Relaxed structures: ScTi2InC

In ScTi2InC, one Sc atom in 6 was replaced by Mg, Zr or Ta. All runs used one cell of 30 atoms, in which the atoms and the lattice relaxed.

ScTi2InC (P2/m), relaxed in r2SCAN:
{"group": "P2/m", "cell": {"a": 4.263, "b": 4.263, "c": 4.47, "beta": 90.01}, "sites": [["C", "1c", 0, 0, 0.5], ["In", "1e", 0.5, 0.5, 0], ["Sc", "1a", 0, 0, 0], ["Ti", "1f", 0, 0.5, 0.5], ["Ti", "1g", 0.5, 0, 0.5]]}

ScTi2InC (P2/m), relaxed in PBEsol:
{"group": "P2/m", "cell": {"a": 4.23, "b": 4.23, "c": 4.427, "beta": 90.01}, "sites": [["C", "1c", 0, 0, 0.5], ["In", "1e", 0.5, 0.5, 0], ["Sc", "1a", 0, 0, 0], ["Ti", "1f", 0, 0.5, 0.5], ["Ti", "1g", 0.5, 0, 0.5]]}

ScTi2InC (P2/m), relaxed in HSE06:
{"group": "P2/m", "cell": {"a": 4.245, "b": 4.246, "c": 4.454, "beta": 90.02}, "sites": [["C", "1c", 0, 0, 0.5], ["In", "1e", 0.5, 0.5, 0], ["Sc", "1a", 0, 0, 0], ["Ti", "1f", 0, 0.5, 0.5], ["Ti", "1g", 0.5, 0, 0.5]]}

Mg substituting for Sc in ScTi2InC (P2/m), 1 in 6, relaxed in r2SCAN:
{"group": "C2/m", "cell": {"a": 12.322, "b": 8.521, "c": 9.872, "beta": 110.69}, "sites": [["C", "4i", 0.0826, 0, 0.8353], ["C", "4i", 0.0834, 0.5, 0.8337], ["C", "4i", 0.2497, 0, 0.5005], ["In", "4h", 0, 0.249, 0.5], ["In", "8j", 0.1671, 0.25, 0.1671], ["Mg", "2a", 0, 0, 0], ["Sc", "2b", 0, 0.5, 0], ["Sc", "4i", 0.165, 0.5, 0.665], ["Sc", "4i", 0.1655, 0, 0.6666], ["Ti", "4f", 0.25, 0.25, 0.5], ["Ti", "4i", 0.0834, 0.5, 0.3328], ["Ti", "4i", 0.0841, 0, 0.3307], ["Ti", "4i", 0.2487, 0, 0.002], ["Ti", "8j", 0.083, 0.2494, 0.8362]]}

Mg substituting for Sc in ScTi2InC (P2/m), 1 in 6, relaxed in PBEsol:
{"group": "C2/m", "cell": {"a": 12.219, "b": 8.458, "c": 9.784, "beta": 110.59}, "sites": [["C", "4i", 0.0827, 0, 0.8351], ["C", "4i", 0.0834, 0.5, 0.8336], ["C", "4i", 0.2497, 0, 0.5005], ["In", "4h", 0, 0.249, 0.5], ["In", "8j", 0.1673, 0.2503, 0.1673], ["Mg", "2a", 0, 0, 0], ["Sc", "2b", 0, 0.5, 0], ["Sc", "4i", 0.1649, 0.5, 0.6648], ["Sc", "4i", 0.1654, 0, 0.6665], ["Ti", "4f", 0.25, 0.25, 0.5], ["Ti", "4i", 0.0834, 0.5, 0.3328], ["Ti", "4i", 0.0841, 0, 0.3311], ["Ti", "4i", 0.2489, 0, 0.0019], ["Ti", "8j", 0.0831, 0.2496, 0.836]]}

Mg substituting for Sc in ScTi2InC (P2/m), 1 in 6, relaxed in HSE06:
{"group": "C2/m", "cell": {"a": 12.276, "b": 8.484, "c": 9.841, "beta": 110.76}, "sites": [["C", "4i", 0.0831, 0, 0.8349], ["C", "4i", 0.0834, 0.5, 0.8338], ["C", "4i", 0.2498, 0, 0.5004], ["In", "4h", 0, 0.249, 0.5], ["In", "8j", 0.1668, 0.25, 0.1671], ["Mg", "2a", 0, 0, 0], ["Sc", "2b", 0, 0.5, 0], ["Sc", "4i", 0.1652, 0.5, 0.6652], ["Sc", "4i", 0.1658, 0, 0.6665], ["Ti", "4f", 0.25, 0.25, 0.5], ["Ti", "4i", 0.0831, 0.5, 0.3332], ["Ti", "4i", 0.084, 0, 0.331], ["Ti", "4i", 0.2487, 0, 0.0023], ["Ti", "8j", 0.0835, 0.2494, 0.8364]]}

Zr substituting for Sc in ScTi2InC (P2/m), 1 in 6, relaxed in r2SCAN:
{"group": "C2/m", "cell": {"a": 12.372, "b": 8.527, "c": 9.926, "beta": 111.0}, "sites": [["C", "4i", 0.0833, 0.5, 0.8333], ["C", "4i", 0.0848, 0, 0.8304], ["C", "4i", 0.2497, 0.5, 0.5006], ["In", "4h", 0, 0.2506, 0.5], ["In", "8j", 0.167, 0.2509, 0.1674], ["Sc", "2b", 0, 0.5, 0], ["Sc", "4i", 0.1671, 0, 0.6656], ["Sc", "4i", 0.1671, 0.5, 0.6675], ["Ti", "4f", 0.25, 0.25, 0.5], ["Ti", "4i", 0.083, 0, 0.3338], ["Ti", "4i", 0.0832, 0.5, 0.3336], ["Ti", "4i", 0.2498, 0.5, 0.0007], ["Ti", "8j", 0.0836, 0.2499, 0.833], ["Zr", "2a", 0, 0, 0]]}

Zr substituting for Sc in ScTi2InC (P2/m), 1 in 6, relaxed in PBEsol:
{"group": "C2/m", "cell": {"a": 12.265, "b": 8.461, "c": 9.834, "beta": 110.91}, "sites": [["C", "4i", 0.0833, 0.5, 0.8333], ["C", "4i", 0.0848, 0, 0.8304], ["C", "4i", 0.2497, 0.5, 0.5006], ["In", "4h", 0, 0.2505, 0.5], ["In", "8j", 0.1671, 0.251, 0.1674], ["Sc", "2b", 0, 0.5, 0], ["Sc", "4i", 0.1671, 0.5, 0.6675], ["Sc", "4i", 0.1671, 0, 0.6656], ["Ti", "4f", 0.25, 0.25, 0.5], ["Ti", "4i", 0.0831, 0, 0.3336], ["Ti", "4i", 0.0832, 0.5, 0.3336], ["Ti", "4i", 0.2498, 0.5, 0.0005], ["Ti", "8j", 0.0835, 0.2499, 0.833], ["Zr", "2a", 0, 0, 0]]}

Zr substituting for Sc in ScTi2InC (P2/m), 1 in 6, relaxed in HSE06:
{"group": "C2/m", "cell": {"a": 12.322, "b": 8.492, "c": 9.886, "beta": 111.03}, "sites": [["C", "4i", 0.0833, 0.5, 0.8333], ["C", "4i", 0.0849, 0, 0.8303], ["C", "4i", 0.2496, 0.5, 0.5006], ["In", "4h", 0, 0.2507, 0.5], ["In", "8j", 0.1669, 0.2507, 0.1675], ["Sc", "2b", 0, 0.5, 0], ["Sc", "4i", 0.167, 0, 0.6655], ["Sc", "4i", 0.167, 0.5, 0.6675], ["Ti", "4f", 0.25, 0.25, 0.5], ["Ti", "4i", 0.0829, 0, 0.3336], ["Ti", "4i", 0.0834, 0.5, 0.3334], ["Ti", "4i", 0.2499, 0.5, 0.001], ["Ti", "8j", 0.0837, 0.2496, 0.8333], ["Zr", "2a", 0, 0, 0]]}

Ta substituting for Sc in ScTi2InC (P2/m), 1 in 6, relaxed in r2SCAN:
{"group": "C2/m", "cell": {"a": 12.303, "b": 8.512, "c": 9.851, "beta": 110.63}, "sites": [["C", "4i", 0.0828, 0, 0.8345], ["C", "4i", 0.0833, 0.5, 0.8332], ["C", "4i", 0.2499, 0, 0.5007], ["In", "4h", 0, 0.2492, 0.5], ["In", "8j", 0.1668, 0.249, 0.1663], ["Sc", "2b", 0, 0.5, 0], ["Sc", "4i", 0.165, 0.5, 0.6656], ["Sc", "4i", 0.166, 0, 0.668], ["Ta", "2a", 0, 0, 0], ["Ti", "4f", 0.25, 0.25, 0.5], ["Ti", "4i", 0.0838, 0.5, 0.3322], ["Ti", "4i", 0.0843, 0, 0.3309], ["Ti", "4i", 0.2491, 0, 0.0015], ["Ti", "8j", 0.0821, 0.2496, 0.8358]]}

Ta substituting for Sc in ScTi2InC (P2/m), 1 in 6, relaxed in PBEsol:
{"group": "C2/m", "cell": {"a": 12.202, "b": 8.447, "c": 9.766, "beta": 110.57}, "sites": [["C", "4i", 0.0828, 0, 0.8345], ["C", "4i", 0.0833, 0.5, 0.8332], ["C", "4i", 0.2499, 0, 0.5006], ["In", "4h", 0, 0.2491, 0.5], ["In", "8j", 0.1669, 0.2492, 0.1663], ["Sc", "2b", 0, 0.5, 0], ["Sc", "4i", 0.165, 0.5, 0.6655], ["Sc", "4i", 0.1662, 0, 0.6682], ["Ta", "2a", 0, 0, 0], ["Ti", "4f", 0.25, 0.25, 0.5], ["Ti", "4i", 0.0838, 0.5, 0.3323], ["Ti", "4i", 0.0843, 0, 0.3311], ["Ti", "4i", 0.2492, 0, 0.0015], ["Ti", "8j", 0.0823, 0.2497, 0.8354]]}

Ta substituting for Sc in ScTi2InC (P2/m), 1 in 6, relaxed in HSE06:
{"group": "C2/m", "cell": {"a": 12.256, "b": 8.477, "c": 9.817, "beta": 110.68}, "sites": [["C", "4i", 0.083, 0, 0.8339], ["C", "4i", 0.0833, 0.5, 0.8332], ["C", "4i", 0.2499, 0.5, 0.4993], ["In", "4h", 0, 0.2496, 0.5], ["In", "8j", 0.1668, 0.2491, 0.1667], ["Sc", "2b", 0, 0.5, 0], ["Sc", "4i", 0.1652, 0.5, 0.6659], ["Sc", "4i", 0.1659, 0, 0.6676], ["Ta", "2a", 0, 0, 0], ["Ti", "4f", 0.25, 0.25, 0.5], ["Ti", "4i", 0.0838, 0.5, 0.3321], ["Ti", "4i", 0.084, 0, 0.3311], ["Ti", "4i", 0.2491, 0, 0.001], ["Ti", "8j", 0.0825, 0.2494, 0.8363]]}
